Relaxed structures: V4CrS4

In V4CrS4, every V atom was replaced by Ti or Zr. Each began in the structure of V4CrS4, and the atoms and the lattice relaxed within its symmetry.

V4CrS4 (I4/m), relaxed in optPBE-vdW (VASP):
{"group": "I4/m", "cell": {"a": 8.907, "c": 3.203}, "sites": [["Cr", "2a", 0, 0, 0], ["S", "8h", 0.0628, 0.2723, 0], ["V", "8h", 0.1194, 0.801, 0.5]]}

Ti4CrS4 (I4/m), relaxed in PBEsol (VASP):
{"group": "I4/m", "cell": {"a": 9.082, "c": 3.307}, "sites": [["Cr", "2a", 0, 0, 0], ["S", "8h", 0.0597, 0.2656, 0], ["Ti", "8h", 0.1224, 0.8056, 0.5]]}

Ti4CrS4 (I4/m), relaxed in optPBE-vdW (VASP):
{"group": "I4/m", "cell": {"a": 9.221, "c": 3.374}, "sites": [["Cr", "2a", 0, 0, 0], ["S", "8h", 0.0609, 0.2664, 0], ["Ti", "8h", 0.1209, 0.8064, 0.5]]}

Zr4CrS4 (I4/m), relaxed in PBEsol (VASP):
{"group": "I4/m", "cell": {"a": 9.688, "c": 3.541}, "sites": [["Cr", "2a", 0, 0, 0], ["S", "8h", 0.0603, 0.2595, 0], ["Zr", "8h", 0.1208, 0.8047, 0.5]]}

Zr4CrS4 (I4/m), relaxed in optPBE-vdW (VASP):
{"group": "I4/m", "cell": {"a": 9.84, "c": 3.574}, "sites": [["Cr", "2a", 0, 0, 0], ["S", "8h", 0.0608, 0.264, 0], ["Zr", "8h", 0.1203, 0.8056, 0.5]]}

Ti4CrS4 (I4/m), held on the lattice of V4CrS4, relaxed in r2SCAN (VASP):
{"group": "I4/m", "cell": {"a": 8.839, "c": 3.184}, "sites": [["Cr", "2a", 0, 0, 0], ["S", "8h", 0.0565, 0.2754, 0], ["Ti", "8h", 0.1248, 0.8054, 0.5]]}

Ti4CrS4 (I4/m), held on the lattice of V4CrS4, relaxed in PBEsol (VASP):
{"group": "I4/m", "cell": {"a": 8.78, "c": 3.123}, "sites": [["Cr", "2a", 0, 0, 0], ["S", "8h", 0.0552, 0.2769, 0], ["Ti", "8h", 0.1262, 0.8053, 0.5]]}

Ti4CrS4 (I4/m), held on the lattice of V4CrS4, relaxed in optPBE-vdW (VASP):
{"group": "I4/m", "cell": {"a": 8.908, "c": 3.203}, "sites": [["Cr", "2a", 0, 0, 0], ["S", "8h", 0.0561, 0.2762, 0], ["Ti", "8h", 0.1252, 0.8059, 0.5]]}
